Relaxed structures: LiIO3

One point defect at a time was put into LiIO3: Li vacancy; I vacancy; Li-on-I antisite. The perfect cell has 30 atoms. Its lattice was held, and the atoms relaxed.

LiIO3 (P63), relaxed in PBE (VASP):
{"group": "P6_3", "cell": {"a": 5.521, "c": 5.279}, "sites": [["I", "2b", "1/3", "2/3", 0.0001], ["Li", "2a", 0, 0, 0.4271], ["O", "6c", 0.0877, 0.3396, 0.1607]]}

A neutral Li vacancy in LiIO3 (P63), 30-atom cell, relaxed in PBE (VASP):
{"group": "R3", "cell": {"a": 9.563, "c": 15.838}, "sites": [["I", "9b", 0.0011, 0.6623, 0.8322], ["I", "9b", 0.0052, 0.3356, 0.6676], ["Li", "3a", 0, 0, 0.1177], ["Li", "3a", 0, 0, 0.2985], ["Li", "3a", 0, 0, 0.474], ["Li", "3a", 0, 0, 0.6479], ["Li", "3a", 0, 0, 0.8427], ["O", "9b", 0.0625, 0.8622, 0.5503], ["O", "9b", 0.0655, 0.852, 0.8886], ["O", "9b", 0.0747, 0.8673, 0.2183], ["O", "9b", 0.1888, 0.4485, 0.7308], ["O", "9b", 0.1948, 0.4626, 0.0498], ["O", "9b", 0.1975, 0.4587, 0.3832]]}

A neutral Li-on-I antisite in LiIO3 (P63), 30-atom cell, spin-polarized, relaxed in PBE (VASP):
{"group": "R3", "cell": {"a": 9.563, "c": 15.838}, "sites": [["I", "3a", 0, 0, 0.4959], ["I", "3a", 0, 0, 0.8306], ["I", "9b", 0.0079, 0.6886, 0.3293], ["Li", "3a", 0, 0, 0.2351], ["Li", "9b", 0.0057, 0.3337, 0.4661], ["Li", "9b", 0.0092, 0.3215, 0.6356], ["O", "9b", 0.0648, 0.1941, 0.5488], ["O", "9b", 0.0656, 0.1977, 0.8819], ["O", "9b", 0.0846, 0.8551, 0.246], ["O", "9b", 0.1831, 0.7956, 0.7053], ["O", "9b", 0.1962, 0.7992, 0.39], ["O", "9b", 0.1969, 0.3997, 0.0494]]}
